Magnetic moments of Sc10CrBi5 (I422)

The starting structure is that of Hf10MnSb5 (I422), with Mn replaced by Cr, Sb replaced by Bi, and Hf replaced by Sc.

Method
VASP relaxed the atoms and the lattice in PBE, with PBE PAW potentials (Sc_sv, Cr_pv, Bi), a 520 eV cutoff, Gaussian smearing of 0.1 eV and 5×5×5 k-points along the computed cell's own vectors. The spins are collinear and spin–orbit coupling is left out, so no moment has an orbital part. An atom's moment is the part within a sphere round it, so the atoms' moments needn't add up to the cell's. In a test, such moments on V to Ni lay typically 0.2 to 0.4 μB from measured ordered moments.

Computing times, on virtual CPUs of a shared server
Method | k-points | Work | Runs | Total CPU time
PBE (VASP) | 5×5×5 | 1 cell of 16 atoms, relaxed | 3 | 2.1 h
A total includes any relaxation, mostly from another method's geometry, and further runs for band edges, spin states, other properties or references, whose cells and meshes can differ.

The PBE formation energy is against the pure elements, each relaxed by the same method, and has no fitted corrections. In a test on known compounds, such values lay typically 0.05 eV per atom from measured enthalpies, and over 0.18 in one case of ten. It doesn't show whether the crystal is stable against other compounds.

Structure
The crystal is tetragonal (I422). Its 16-atom cell in POSCAR format:
Sc10CrBi5
1.0
-5.7123 5.7123 2.9473
5.7123 -5.7123 2.9473
5.7123 5.7123 -2.9473
Sc Cr Bi
10 1 5
Direct
0.3514 0.4869 0.288
0.199 0.0634 0.712
0.801 0.5131 0.8644
0.6486 0.9366 0.1356
0.0634 0.3514 0.8644
0.4869 0.199 0.1356
0.9366 0.801 0.288
0.5131 0.6486 0.712
0.5 0 0.5
0 0.5 0.5
0.5 0.5 0
0.9122 0.0878 0.5
0.5878 0.4122 0.5
0.4122 0.9122 0.8245
0.0878 0.5878 0.1755
0 0 0

Spin moments in μB, in the same order of atoms:
PBE: 0.21 0.21 0.21 0.21 0.21 0.21 0.21 0.21 0.07 0.07 −2.50 −0.02 −0.02 −0.02 −0.02 0.01

Results
Net spin moment of the 16-atom cell: PBE gives 0.13 μB
Formation energy: PBE gives −0.432 eV/atom
Volume: PBE gives 24.04 Å³ per atom

In PBE the state given has parallel spins, and no gap or one of under 0.1 eV. Its spins started with sizes of 3 μB on Cr. The crystal was relaxed from a start with parallel spins. No other order was tried, so the true one is left open. The relaxation kept the symmetry of the atoms and their starting spins. Any distortions of under 0.02 Å were then averaged out.